Magnetic moments of Fe2Si2O7 (C2/c)

The starting structure is that of Al2Ge2O7 (C2/c), with Al replaced by Fe, and Ge replaced by Si.

VASP relaxed the atoms and the lattice in PBE+U, with PBE PAW potentials (O, Si, Fe_pv), a 520 eV cutoff, Gaussian smearing of 0.05 eV, U = 5.3 eV on Fe d and 5×5×3 k-points along the computed cell's own vectors. r2SCAN was run once at that geometry, with no U, from the same starting spins. The spins are collinear and spin–orbit coupling is left out, so no moment has an orbital part. An atom's moment is the part within a sphere round it, so the atoms' moments needn't add up to the cell's. In a test, such moments on V to Ni lay typically 0.2 to 0.4 μB from measured ordered moments. In a test, a search of spin orders like the one below ended with antiparallel spins for three in four known antiferromagnets, and with parallel ones for seven in eight ferromagnets.

Computing times, on virtual CPUs of a shared server
Method | k-points | Work | Runs | Total CPU time
PBE+U (VASP) | 5×5×3 | 1 cell of 22 atoms, relaxed | 6 | 1.8 h
r2SCAN (VASP) | 5×5×3 | 1 cell of 22 atoms, fixed geometry | 1 | 39 min
A total includes any relaxation, mostly from another method's geometry, and further runs for band edges, spin states, other properties or references, whose cells and meshes can differ.

The PBE+U formation energy is against the pure elements, each relaxed by the same method but with no U on Fe. It includes the fitted corrections of Wang et al. (2021) that the Materials Project uses: −0.687 eV for each O and −2.256 eV for each Fe. In a test on known compounds, such values lay typically 0.05 eV per atom from measured enthalpies, and over 0.18 in one case of ten. It doesn't show whether the crystal is stable against other compounds.

The crystal is monoclinic (C2/c). Its 22-atom cell in fractional coordinates:
a, b, c = 5.399, 5.399, 9.815 Å; α, β, γ = 104.77°, 104.77°, 98.3°
O 0.4598 0.9862 0.8623
O 0.0138 0.5402 0.6377
O 0.5402 0.0138 0.1377
O 0.9862 0.4598 0.3623
O 0.5229 0.7058 0.6094
O 0.2942 0.4771 0.8906
O 0.4771 0.2942 0.3906
O 0.7058 0.5229 0.1094
O 0.189 0.8111 0.25
O 0.8111 0.189 0.75
O 0.1136 0.2925 0.1087
O 0.7075 0.8864 0.3913
O 0.8864 0.7075 0.8913
O 0.2925 0.1136 0.6087
Si 0.5161 0.0049 0.7061
Si 0.9951 0.4839 0.7939
Si 0.4839 0.9951 0.2939
Si 0.0049 0.5161 0.2061
Fe 0.6213 0.7567 0.979
Fe 0.2433 0.3787 0.521
Fe 0.3787 0.2433 0.021
Fe 0.7567 0.6213 0.479

Spin moments in μB, in the same order of atoms:
PBE+U: 0.00 0.00 0.00 0.00 −0.03 0.03 0.03 −0.03 0.00 0.00 −0.13 0.13 0.13 −0.13 −0.01 0.01 0.01 −0.01 4.31 −4.31 −4.31 4.31
r2SCAN: 0.00 0.00 0.00 0.00 −0.04 0.04 0.04 −0.04 0.00 0.00 −0.17 0.17 0.17 −0.17 −0.01 0.01 0.01 −0.01 4.13 −4.13 −4.13 4.13

Net spin moment of the 22-atom cell: PBE+U gives 0.00 μB, r2SCAN gives 0.00 μB
Formation energy: PBE+U gives −2.513 eV/atom
Volume: PBE+U gives 11.85 Å³ per atom

In PBE+U the state given has antiparallel spins that cancel, and a gap at the computed k-points. Its spins started with sizes of 5 μB on Fe. The crystal was first relaxed from a start with parallel spins, and two other patterns of signs were then tried at that geometry. The lower lay 20 meV per atom of Fe below the first state, so it was relaxed in its turn and is the one given. The first had parallel spins, with a net moment of 20.00 μB for this cell. An order that wasn't tried may lie lower. The relaxation kept the symmetry of the atoms and their starting spins. Any distortions of under 0.02 Å were then averaged out.